Trigonal Li6Pb5Al from first principles

Li6Pb5Al was built from Li6In5Ga (P3m1; itself made from LiIn by substitution) by replacing Ga by Al, then replacing In by Pb.

Method
The geometry is from PBE (VASP, 520 eV cutoff) under symmetry constraints. Values from the machine-learned potential PET-MAD-S 1.6 follow a separate relaxation.

Computing times, on virtual CPUs of a shared server
Method | k-points | One run
PBE (VASP) | 8×8×3 | 4.3 min on 1 CPU
PET-MAD-S 1.6 | n/a | under 1 s on 1 CPU
One run is the wall time to compute the 12-atom cell from scratch, at fixed geometry with those k-points, plus any analysis of its bands, orbitals and charges, which differs between methods.

An atom moved by 1.1 Å as the cell relaxed, so its bonds may not be those that it was built with. The density of states is a broadened average over interpolated bands, and can be 20% or more from the value at the Fermi level itself.

Structure
data_Li6Pb5Al
_symmetry_space_group_name_H-M 'P3m1'
_symmetry_Int_Tables_number 156
_cell_length_a 4.923
_cell_length_b 4.923
_cell_length_c 12.843
_cell_angle_alpha 90
_cell_angle_beta 90
_cell_angle_gamma 120
loop_
_atom_site_label
_atom_site_fract_x
_atom_site_fract_y
_atom_site_fract_z
Li1 0.3333 0.6667 0.8378
Li2 0 0 0.6699
Li3 0 0 0.4227
Li4 0.6667 0.3333 0.4986
Li5 0.6667 0.3333 0.2517
Li6 0.3333 0.6667 0.0817
Al1 0 0 0.9089
Pb1 0.6667 0.3333 0.0007
Pb2 0.6667 0.3333 0.7437
Pb3 0.3333 0.6667 0.5815
Pb4 0.3333 0.6667 0.3305
Pb5 0 0 0.1723

Properties
Property | PBE | PET-MAD-S 1.6
Formation energy (eV/atom) | −0.198 | −0.229
Volume per atom (Å³) | 22.46 | 21.94
Density of states within 0.4 eV of E_F (states/eV per atom) | 0.33 | n/a

It has no band gap in PBE.

Stability
At 0 K, PET-MAD-S 1.6 finds almost no stiffness against one strain.